Relaxed structures: LiSr2AgP2

In LiSr2AgP2, every P atom was replaced by As or Sb. Each began in the structure of LiSr2AgP2, and the atoms and the lattice relaxed within its symmetry.

LiSr2AgP2 (P-6m2), relaxed in BEEF-vdW (VASP):
{"group": "P-6m2", "cell": {"a": 4.43, "c": 8.24}, "sites": [["Ag", "1f", "2/3", "1/3", 0.5], ["Li", "1a", 0, 0, 0], ["P", "1b", 0, 0, 0.5], ["P", "1e", "2/3", "1/3", 0], ["Sr", "2h", "1/3", "2/3", 0.247]]}

LiSr2AgP2 (P-6m2), relaxed in r2SCAN+D4 (VASP):
{"group": "P-6m2", "cell": {"a": 4.383, "c": 8.152}, "sites": [["Ag", "1f", "2/3", "1/3", 0.5], ["Li", "1a", 0, 0, 0], ["P", "1b", 0, 0, 0.5], ["P", "1e", "2/3", "1/3", 0], ["Sr", "2h", "1/3", "2/3", 0.2474]]}

LiSr2AgAs2 (P-6m2), relaxed in PBEsol (Quantum ESPRESSO):
{"group": "P-6m2", "cell": {"a": 4.482, "c": 8.146}, "sites": [["Ag", "1f", "2/3", "1/3", 0.5], ["As", "1b", 0, 0, 0.5], ["As", "1e", "2/3", "1/3", 0], ["Li", "1a", 0, 0, 0], ["Sr", "2h", "1/3", "2/3", 0.2484]]}

LiSr2AgAs2 (P-6m2), relaxed in AM05 (VASP):
{"group": "P-6m2", "cell": {"a": 4.49, "c": 8.193}, "sites": [["Ag", "1f", "2/3", "1/3", 0.5], ["As", "1b", 0, 0, 0.5], ["As", "1e", "2/3", "1/3", 0], ["Li", "1a", 0, 0, 0], ["Sr", "2h", "1/3", "2/3", 0.2485]]}

LiSr2AgAs2 (P-6m2), relaxed in BEEF-vdW (VASP):
{"group": "P-6m2", "cell": {"a": 4.576, "c": 8.364}, "sites": [["Ag", "1f", "2/3", "1/3", 0.5], ["As", "1b", 0, 0, 0.5], ["As", "1e", "2/3", "1/3", 0], ["Li", "1a", 0, 0, 0], ["Sr", "2h", "1/3", "2/3", 0.248]]}

LiSr2AgAs2 (P-6m2), relaxed in r2SCAN+D4 (VASP):
{"group": "P-6m2", "cell": {"a": 4.508, "c": 8.24}, "sites": [["Ag", "1f", "2/3", "1/3", 0.5], ["As", "1b", 0, 0, 0.5], ["As", "1e", "2/3", "1/3", 0], ["Li", "1a", 0, 0, 0], ["Sr", "2h", "1/3", "2/3", 0.2484]]}

LiSr2AgSb2 (P-6m2), relaxed in PBEsol (Quantum ESPRESSO):
{"group": "P-6m2", "cell": {"a": 4.74, "c": 8.388}, "sites": [["Ag", "1f", "2/3", "1/3", 0.5], ["Li", "1a", 0, 0, 0], ["Sb", "1b", 0, 0, 0.5], ["Sb", "1e", "2/3", "1/3", 0], ["Sr", "2h", "1/3", "2/3", 0.2498]]}

LiSr2AgSb2 (P-6m2), relaxed in AM05 (VASP):
{"group": "P-6m2", "cell": {"a": 4.754, "c": 8.447}, "sites": [["Ag", "1f", "2/3", "1/3", 0.5], ["Li", "1a", 0, 0, 0], ["Sb", "1b", 0, 0, 0.5], ["Sb", "1e", "2/3", "1/3", 0], ["Sr", "2h", "1/3", "2/3", 0.2499]]}

LiSr2AgSb2 (P-6m2), relaxed in BEEF-vdW (VASP):
{"group": "P-6m2", "cell": {"a": 4.844, "c": 8.652}, "sites": [["Ag", "1f", "2/3", "1/3", 0.5], ["Li", "1a", 0, 0, 0], ["Sb", "1b", 0, 0, 0.5], ["Sb", "1e", "2/3", "1/3", 0], ["Sr", "2h", "1/3", "2/3", 0.2492]]}

LiSr2AgSb2 (P-6m2), relaxed in r2SCAN+D4 (VASP):
{"group": "P-6m2", "cell": {"a": 4.775, "c": 8.541}, "sites": [["Ag", "1f", "2/3", "1/3", 0.5], ["Li", "1a", 0, 0, 0], ["Sb", "1b", 0, 0, 0.5], ["Sb", "1e", "2/3", "1/3", 0], ["Sr", "2h", "1/3", "2/3", 0.2497]]}

LiSr2AgAs2 (P-6m2), held on the lattice of LiSr2AgP2, relaxed in r2SCAN (VASP):
{"group": "P-6m2", "cell": {"a": 4.391, "c": 8.198}, "sites": [["Ag", "1f", "2/3", "1/3", 0.5], ["As", "1b", 0, 0, 0.5], ["As", "1e", "2/3", "1/3", 0], ["Li", "1a", 0, 0, 0], ["Sr", "2h", "1/3", "2/3", 0.2476]]}

LiSr2AgAs2 (P-6m2), held on the lattice of LiSr2AgP2, relaxed in PBEsol (Quantum ESPRESSO):
{"group": "P-6m2", "cell": {"a": 4.349, "c": 8.069}, "sites": [["Ag", "1f", "2/3", "1/3", 0.5], ["As", "1b", 0, 0, 0.5], ["As", "1e", "2/3", "1/3", 0], ["Li", "1a", 0, 0, 0], ["Sr", "2h", "1/3", "2/3", 0.2474]]}

LiSr2AgAs2 (P-6m2), held on the lattice of LiSr2AgP2, relaxed in AM05 (VASP):
{"group": "P-6m2", "cell": {"a": 4.358, "c": 8.111}, "sites": [["Ag", "1f", "2/3", "1/3", 0.5], ["As", "1b", 0, 0, 0.5], ["As", "1e", "2/3", "1/3", 0], ["Li", "1a", 0, 0, 0], ["Sr", "2h", "1/3", "2/3", 0.2475]]}

LiSr2AgAs2 (P-6m2), held on the lattice of LiSr2AgP2, relaxed in BEEF-vdW (VASP):
{"group": "P-6m2", "cell": {"a": 4.43, "c": 8.24}, "sites": [["Ag", "1f", "2/3", "1/3", 0.5], ["As", "1b", 0, 0, 0.5], ["As", "1e", "2/3", "1/3", 0], ["Li", "1a", 0, 0, 0], ["Sr", "2h", "1/3", "2/3", 0.2471]]}

LiSr2AgAs2 (P-6m2), held on the lattice of LiSr2AgP2, relaxed in r2SCAN+D4 (VASP):
{"group": "P-6m2", "cell": {"a": 4.383, "c": 8.152}, "sites": [["Ag", "1f", "2/3", "1/3", 0.5], ["As", "1b", 0, 0, 0.5], ["As", "1e", "2/3", "1/3", 0], ["Li", "1a", 0, 0, 0], ["Sr", "2h", "1/3", "2/3", 0.2475]]}
